Relaxed structures: AgNO3

In AgNO3, one Ag atom in 6 was replaced by Cu, Cd or Hg. All runs used one cell of 30 atoms, in which the atoms and the lattice relaxed.

AgNO3 (R-3c), relaxed in r2SCAN:
{"group": "R-3c", "cell": {"a": 5.156, "c": 17.049}, "sites": [["Ag", "6b", 0, 0, 0], ["N", "6a", 0, 0, 0.25], ["O", "18e", 0, 0.2437, 0.75]]}

Cu substituting for Ag in AgNO3 (R-3c), 1 in 6, relaxed in r2SCAN:
30
Lattice="-2.5418 -1.4547 -5.5717 5.1309 2.9437 -5.6022 -0.034 -8.7395 0.0178" pbc="T T T"
N 2.42 -1.374 -9.784
O 1.871 -2.503 -9.748
O 1.716 -0.328 -9.742
O 1.277 -5.941 -9.623
Ag 2.607 -4.35 -8.376
N -0.008 -2.738 -7.083
O 0.589 -1.624 -7.136
O 1.154 -7.42 -6.998
O 0.663 -3.798 -6.99
O 3.124 0.321 -7.028
N 2.447 1.38 -6.985
O 2.988 -6.244 -6.892
O 4.009 -3.041 -6.9
Ag 0.043 -5.685 -5.579
Ag 2.511 -1.569 -5.599
O -1.458 -4.225 -4.262
O -0.441 -1.005 -4.272
N 0.107 -8.633 -4.18
O 1.904 -3.449 -4.165
O 1.4 0.159 -4.167
O -0.564 -7.57 -4.137
N 2.565 -4.515 -4.078
O 1.958 -5.624 -4.028
Ag -0.052 -2.905 -2.801
Cu 2.561 1.469 -2.81
O 1.28 -1.324 -1.539
O 0.842 -6.924 -1.422
N 0.131 -5.882 -1.379
O 0.672 -4.75 -1.413
Ag -0.003 -0.004 -0.01

Cu substituting for Ag in AgNO3 (R-3c), 1 in 6, relaxed in PBEsol:
30
Lattice="-2.5257 -1.4702 -5.6548 4.9997 2.9463 -5.6332 -0.0641 -8.7219 0.003" pbc="T T T"
O 1.212 -5.846 -9.886
O 1.681 -2.459 -9.719
N 2.277 -1.354 -9.728
O 1.62 -0.267 -9.603
Ag 2.454 -4.359 -8.465
Cu -0.02 0.006 -8.469
O 1.122 -7.371 -7.07
N -0.064 -2.821 -7.054
O 0.525 -1.706 -7.074
O 2.972 -6.202 -7.03
O 0.603 -3.896 -7.027
O 3.881 -3.009 -7.045
O 3.126 0.34 -6.969
N 2.442 1.405 -7.024
Ag 2.477 -1.532 -5.651
Ag -0.067 -5.715 -5.636
N -0.036 -8.655 -4.278
O -0.727 -7.595 -4.339
O 1.807 -3.353 -4.26
O -0.562 -1.052 -4.267
O 1.889 -5.543 -4.218
N 2.475 -4.428 -4.237
O -1.474 -4.239 -4.243
O 1.282 0.128 -4.234
Ag -0.043 -2.89 -2.825
O 0.78 -6.987 -1.702
N 0.129 -5.898 -1.567
O 0.729 -4.795 -1.574
O 1.199 -1.4 -1.407
Ag -0.001 -0.003 -0.003

Cd substituting for Ag in AgNO3 (R-3c), 1 in 6, relaxed in r2SCAN:
{"group": "P-1", "cell": {"a": 6.562, "b": 8.308, "c": 8.713, "alpha": 110.69, "beta": 102.63, "gamma": 109.13}, "sites": [["Ag", "1a", 0, 0, 0], ["Ag", "2i", 0.3268, 0.3263, 0.6573], ["Ag", "2i", 0.3338, 0.8339, 0.6701], ["Cd", "1c", 0, 0.5, 0], ["N", "2i", 0.1631, 0.4155, 0.3243], ["N", "2i", 0.1643, 0.9044, 0.326], ["N", "2i", 0.4948, 0.7398, 0.0015], ["O", "2i", 0.0008, 0.7325, 0.2442], ["O", "2i", 0.0746, 0.3362, 0.1547], ["O", "2i", 0.0831, 0.3229, 0.4017], ["O", "2i", 0.2389, 0.9911, 0.492], ["O", "2i", 0.2489, 0.981, 0.2392], ["O", "2i", 0.3243, 0.5837, 0.4096], ["O", "2i", 0.3305, 0.0994, 0.9096], ["O", "2i", 0.4009, 0.6555, 0.0833], ["O", "2i", 0.4087, 0.6619, 0.8351]]}

Cd substituting for Ag in AgNO3 (R-3c), 1 in 6, relaxed in PBEsol:
{"group": "P-1", "cell": {"a": 6.547, "b": 8.25, "c": 8.652, "alpha": 110.57, "beta": 102.62, "gamma": 109.46}, "sites": [["Ag", "1a", 0, 0, 0], ["Ag", "2i", 0.3295, 0.3295, 0.6594], ["Ag", "2i", 0.3336, 0.8346, 0.6688], ["Cd", "1c", 0, 0.5, 0], ["N", "2i", 0.1616, 0.4176, 0.3266], ["N", "2i", 0.1648, 0.9073, 0.3274], ["N", "2i", 0.4936, 0.7437, 0.0011], ["O", "2i", 0.0013, 0.2664, 0.7553], ["O", "2i", 0.0706, 0.334, 0.1553], ["O", "2i", 0.0826, 0.3269, 0.4076], ["O", "2i", 0.2407, 0.9947, 0.4951], ["O", "2i", 0.2496, 0.9857, 0.2399], ["O", "2i", 0.3259, 0.5875, 0.4099], ["O", "2i", 0.3305, 0.0928, 0.9116], ["O", "2i", 0.4023, 0.6606, 0.0866], ["O", "2i", 0.4051, 0.6616, 0.833]]}

Hg substituting for Ag in AgNO3 (R-3c), 1 in 6, spin-polarized, relaxed in r2SCAN:
{"group": "P-1", "cell": {"a": 6.543, "b": 8.348, "c": 8.954, "alpha": 111.12, "beta": 102.9, "gamma": 107.03}, "sites": [["Ag", "1a", 0, 0, 0], ["Ag", "2i", 0.3304, 0.8359, 0.6654], ["Ag", "2i", 0.3384, 0.3412, 0.6699], ["Hg", "1c", 0, 0.5, 0], ["N", "2i", 0.1679, 0.9303, 0.3404], ["N", "2i", 0.1803, 0.4155, 0.342], ["N", "2i", 0.4959, 0.2428, 0.0012], ["O", "2i", 0.0033, 0.226, 0.7405], ["O", "2i", 0.0883, 0.3381, 0.4212], ["O", "2i", 0.1149, 0.3307, 0.1806], ["O", "2i", 0.251, 0.0097, 0.259], ["O", "2i", 0.2565, 0.0063, 0.502], ["O", "2i", 0.3378, 0.5794, 0.4237], ["O", "2i", 0.3408, 0.0787, 0.927], ["O", "2i", 0.41, 0.6721, 0.8372], ["O", "2i", 0.4401, 0.678, 0.0863]]}

Hg substituting for Ag in AgNO3 (R-3c), 1 in 6, spin-polarized, relaxed in PBEsol:
{"group": "P-1", "cell": {"a": 6.551, "b": 8.311, "c": 8.836, "alpha": 110.83, "beta": 102.8, "gamma": 108.09}, "sites": [["Ag", "1a", 0, 0, 0], ["Ag", "2i", 0.3318, 0.8339, 0.6659], ["Ag", "2i", 0.3363, 0.337, 0.6676], ["Hg", "1c", 0, 0.5, 0], ["N", "2i", 0.1666, 0.9262, 0.3388], ["N", "2i", 0.1789, 0.4142, 0.3397], ["N", "2i", 0.4946, 0.2457, 0.0012], ["O", "2i", 0.007, 0.234, 0.7438], ["O", "2i", 0.0867, 0.335, 0.4206], ["O", "2i", 0.1093, 0.3285, 0.1752], ["O", "2i", 0.2512, 0.0067, 0.2559], ["O", "2i", 0.2559, 0.0039, 0.5032], ["O", "2i", 0.3369, 0.0783, 0.9228], ["O", "2i", 0.3396, 0.581, 0.4224], ["O", "2i", 0.4132, 0.6696, 0.8343], ["O", "2i", 0.436, 0.6711, 0.0851]]}
